Relaxed structures: Sc2O3

The outermost plane of O on both faces of a (0001) film of Sc2O3 was replaced by S or Se. The film has 5 atoms in its cell. They relaxed, at the in-plane lattice that an earlier step gave it.

A (0001) film of Sc2O3, about 7 Å thick, relaxed in PBEsol (VASP):
5
Lattice="2.6562 1.5335 0 -2.6562 1.5335 0 0 0 19.4305" pbc="T T F"
O -0.886 1.533 7.409
Sc 0 0 8.232
O 0.885 1.533 9.715
Sc 0 0 11.199
O -0.886 1.533 12.022

A (0001) film of Sc2O3, about 7 Å thick, with S for the outermost O, relaxed in PBEsol (VASP):
5
Lattice="2.6562 1.5335 0 -2.6562 1.5335 0 0 0 17.5936" pbc="T T F"
S -0.886 1.533 5.777
Sc 0 0 7.35
O 0.885 1.533 8.797
Sc 0 0 10.244
S -0.886 1.533 11.817

A (0001) film of Sc2O3, about 7 Å thick, with Se for the outermost O, relaxed in PBEsol (VASP):
5
Lattice="2.6562 1.5335 0 -2.6562 1.5335 0 0 0 17.5936" pbc="T T F"
Se -0.886 1.533 5.485
Sc 2.656 1.533 7.4
O 0.885 1.533 8.797
Sc 2.656 1.533 10.194
Se -0.886 1.533 12.109
